Trigonal BeHg4S4Se from first principles

This crystal was derived from MgZn4S4Se (R3m; itself made from ZnS by substitution) by replacing Mg by Be, then replacing Zn by Hg.

We optimised the atoms and lattice with plane-wave r2SCAN in our DFT code, keeping the symmetry. We then ran the hybrid HSE06 (VASP) on the result. For comparison we relaxed it with PBEsol (our DFT code).

Computing times, on virtual CPUs of a shared Intel Xeon server
Method | k-points | One run
r2SCAN (our DFT code) | 7×7×7 | 3.4 min on 2 CPUs
PBEsol (our DFT code) | 7×7×7 | 2.5 min on 2 CPUs
MS1 (VASP) | 7×7×7 | not given
r2SCAN+D4 (our DFT code) | 7×7×7 | 2.8 min on 6 CPUs
HSE06 (VASP) | 4×4×4 | not given
r2SCAN0 (VASP) | 4×4×4 | not given
One run is the wall time to compute the 10-atom cell from scratch, at fixed geometry with those k-points, plus any analysis of its bands, orbitals and charges, which differs between methods.

A machine-learned potential finds that this structure, once disturbed, distorts and gains at least 42 meV per atom. Spin-orbit coupling is left out of the properties listed below, though the crystal holds Hg. The formation energy's elemental references include the S8 molecule.

The crystal is trigonal, R3m (No. 160, hexagonal axes), with a = 4.040 Å, c = 51.435 Å. Its sites are Be 3a (0, 0, 0.5331); S 3a (0, 0, 0.6831), 3a (0, 0, 0.4931), 3a (0, 0, 0.2112), 3a (0, 0, 0.9474); Hg 3a (0, 0, 0.7313), 3a (0, 0, 0.1393), 3a (0, 0, 0.2600), 3a (0, 0, 0.9959); Se 3a (0, 0, 0.0888). Be has 4 S at 2.06 to 2.41 Å.

Method | Band gap (eV) | Formation energy (eV/atom) | Volume per atom (Å³) | Highest TO phonon at Γ (cm⁻¹)
r2SCAN | 0.00 | −0.318 | 24.23 | 602
HSE06 | 0.44 | n/a | n/a | n/a
PBEsol | 0.00 | −0.270 | 23.65 | 587

It has no band gap in r2SCAN. r2SCAN0 typically makes a semiconductor's gap 0.7 eV too wide. The hybrid r2SCAN0 in the program VASP disagrees on the band gap, giving 1.25 eV.

At 0 K, r2SCAN finds no imaginary vibration at the zone centre, though the machine-learned potential MACE-MPA-0 finds it unstable, with imaginary vibration in a supercell of 40 atoms (down to 28i cm⁻¹).